Relaxed structures: Y2SiGeO7

A uniaxial stress strained Y2SiGeO7 along [010]. Positive strain is tensile. Indices refer to the conventional cell of the ordered crystal (Cm). The atoms and the rest of the lattice relaxed, so that the only stress is the imposed one.

Y2SiGeO7 (Cm), -1% uniaxial strain along [010], relaxed in r2SCAN (VASP):
{"group": "Cm", "cell": {"a": 6.958, "b": 8.979, "c": 4.864, "beta": 101.67}, "sites": [["Ge", "2a", 0.2761, 0.5, 0.5869], ["O", "2a", 0.0111, 0, 0.5072], ["O", "2a", 0.1139, 0.5, 0.2653], ["O", "2a", 0.3891, 0, 0.7066], ["O", "4b", 0.2368, 0.1491, 0.2244], ["O", "4b", 0.2576, 0.34, 0.7835], ["Si", "2a", 0.2244, 0, 0.415], ["Y", "4b", 0.4984, 0.1952, 0.0016]]}

Y2SiGeO7 (Cm), -1% uniaxial strain along [010], relaxed in PBEsol (VASP):
{"group": "Cm", "cell": {"a": 6.925, "b": 8.952, "c": 4.863, "beta": 101.66}, "sites": [["Ge", "2a", 0.2744, 0.5, 0.5873], ["O", "2a", 0.011, 0, 0.5081], ["O", "2a", 0.1112, 0.5, 0.2647], ["O", "2a", 0.3921, 0, 0.7081], ["O", "4b", 0.2373, 0.1505, 0.2226], ["O", "4b", 0.257, 0.3389, 0.7845], ["Si", "2a", 0.2258, 0, 0.4144], ["Y", "4b", 0.4985, 0.1953, 0.0015]]}

Y2SiGeO7 (Cm), -2% uniaxial strain along [010], relaxed in r2SCAN (VASP):
{"group": "Cm", "cell": {"a": 6.97, "b": 8.888, "c": 4.881, "beta": 101.38}, "sites": [["Ge", "2a", 0.2752, 0.5, 0.584], ["O", "2a", 0.0111, 0, 0.5074], ["O", "2a", 0.1145, 0.5, 0.2644], ["O", "2a", 0.3885, 0, 0.7076], ["O", "4b", 0.2382, 0.1501, 0.2265], ["O", "4b", 0.2562, 0.3391, 0.7816], ["Si", "2a", 0.2252, 0, 0.4174], ["Y", "4b", 0.4984, 0.1966, 0.0016]]}

Y2SiGeO7 (Cm), -2% uniaxial strain along [010], relaxed in PBEsol (VASP):
{"group": "Cm", "cell": {"a": 6.938, "b": 8.861, "c": 4.879, "beta": 101.36}, "sites": [["Ge", "2a", 0.2735, 0.5, 0.5846], ["O", "2a", 0.0111, 0, 0.5088], ["O", "2a", 0.1119, 0.5, 0.2636], ["O", "2a", 0.3915, 0, 0.7089], ["O", "4b", 0.2387, 0.1515, 0.2247], ["O", "4b", 0.2556, 0.338, 0.7825], ["Si", "2a", 0.2265, 0, 0.4168], ["Y", "4b", 0.4985, 0.1966, 0.0014]]}

Y2SiGeO7 (Cm), -3% uniaxial strain along [010], relaxed in r2SCAN (VASP):
{"group": "Cm", "cell": {"a": 6.982, "b": 8.798, "c": 4.896, "beta": 101.08}, "sites": [["Ge", "2a", 0.2743, 0.5, 0.5813], ["O", "2a", 0.0112, 0, 0.5079], ["O", "2a", 0.115, 0.5, 0.2633], ["O", "2a", 0.3878, 0, 0.7085], ["O", "4b", 0.2396, 0.1512, 0.2286], ["O", "4b", 0.2549, 0.3382, 0.7797], ["Si", "2a", 0.226, 0, 0.4197], ["Y", "4b", 0.4983, 0.198, 0.0014]]}

Y2SiGeO7 (Cm), -3% uniaxial strain along [010], relaxed in PBEsol (VASP):
{"group": "Cm", "cell": {"a": 6.951, "b": 8.771, "c": 4.893, "beta": 101.07}, "sites": [["Ge", "2a", 0.2726, 0.5, 0.5818], ["O", "2a", 0.0112, 0, 0.5093], ["O", "2a", 0.1125, 0.5, 0.2625], ["O", "2a", 0.391, 0, 0.7098], ["O", "4b", 0.24, 0.1525, 0.2268], ["O", "4b", 0.2542, 0.337, 0.7805], ["Si", "2a", 0.2273, 0, 0.4192], ["Y", "4b", 0.4984, 0.198, 0.0013]]}

Y2SiGeO7 (Cm), -3% uniaxial strain along [010], other dimensions held, relaxed in r2SCAN (VASP):
{"group": "Cm", "cell": {"a": 6.946, "b": 8.798, "c": 4.847, "beta": 101.96}, "sites": [["Ge", "2a", 0.275, 0.5, 0.5836], ["O", "2a", 0.0114, 0, 0.5079], ["O", "2a", 0.1138, 0.5, 0.2618], ["O", "2a", 0.3901, 0, 0.7104], ["O", "4b", 0.2398, 0.1511, 0.228], ["O", "4b", 0.2538, 0.3377, 0.779], ["Si", "2a", 0.2259, 0, 0.4187], ["Y", "4b", 0.4984, 0.1979, 0.0018]]}

Y2SiGeO7 (Cm), -3% uniaxial strain along [010], other dimensions held, relaxed in PBEsol (VASP):
{"group": "Cm", "cell": {"a": 6.912, "b": 8.771, "c": 4.846, "beta": 101.95}, "sites": [["Ge", "2a", 0.2731, 0.5, 0.5841], ["O", "2a", 0.0115, 0, 0.5097], ["O", "2a", 0.1112, 0.5, 0.2609], ["O", "2a", 0.3934, 0, 0.7117], ["O", "4b", 0.2404, 0.1524, 0.2264], ["O", "4b", 0.2529, 0.3365, 0.7796], ["Si", "2a", 0.2272, 0, 0.4183], ["Y", "4b", 0.4984, 0.198, 0.0017]]}
